Crystal record: VWO5 (Pmma)

This crystal was built from TiWO5 (Pmm2; itself made from Ta2O5 by substitution) by replacing Ti by V.

Structure relaxed by PBE in the program Quantum ESPRESSO. Relaxed separately: the machine-learned potential SevenNet-l3i5.

Computing times, on virtual CPUs of a shared server
Method | k-points | One run
PBE (Quantum ESPRESSO) | 8×4×5 | 2.7 min on 8 CPUs
SevenNet-l3i5 | n/a | 1.1 s on 1 CPU
One run is the wall time to compute the 14-atom cell from scratch, at fixed geometry with those k-points, plus any analysis of its bands, orbitals and charges, which differs between methods.

A machine-learned potential finds that this structure, once disturbed, distorts and gains at least 42 meV per atom. The density of states is a broadened average over interpolated bands, and can be 20% or more from the value at the Fermi level itself.

Formation energy (eV/atom): PBE gives −2.096
Volume per atom (Å³): PBE gives 11.88, SevenNet-l3i5 gives 12.25
Density of states within 0.4 eV of E_F (states/eV per atom): PBE gives 0.33

It has no band gap in PBE, and the states at the Fermi level are mainly V d and W d.

At 0 K, SevenNet-l3i5 finds it unstable, with imaginary vibration at the zone centre (down to 333i cm⁻¹).

The crystal is orthorhombic (Pmma). Its primitive cell in extended XYZ format, in Å:
14
Lattice="3.7356 0 0 0 0 -7.4588 0 5.967 0" pbc="T T T"
O 1.868 0.032 -5.594
O 1.868 0.032 -1.865
O 1.868 3.314 -3.729
O 1.868 2.716 0
O 0 1.845 -4.992
O 0 5.292 -3.729
O 0 4.185 -1.263
O 0 1.845 -2.466
O 0 0.738 0
O 0 4.185 -6.196
V 0 3.111 -3.729
V 0 2.919 0
W 0 0.032 -5.594
W 0 0.032 -1.865